Relaxed structures: SiC

Biaxial strain was applied to SiC in the (0001) plane. Positive strain is tensile. The atoms and the rest of the lattice relaxed, so that the only stress is the imposed one.

SiC (P63mc), -1.2% biaxial strain in the (0001) plane, relaxed in PBE (VASP):
{"group": "P6_3mc", "cell": {"a": 3.057, "c": 10.152}, "sites": [["C", "2a", 0, 0, 0.4992], ["C", "2b", "1/3", "2/3", 0.7498], ["Si", "2a", 0, 0, 0.3125], ["Si", "2b", "1/3", "2/3", 0.5625]]}
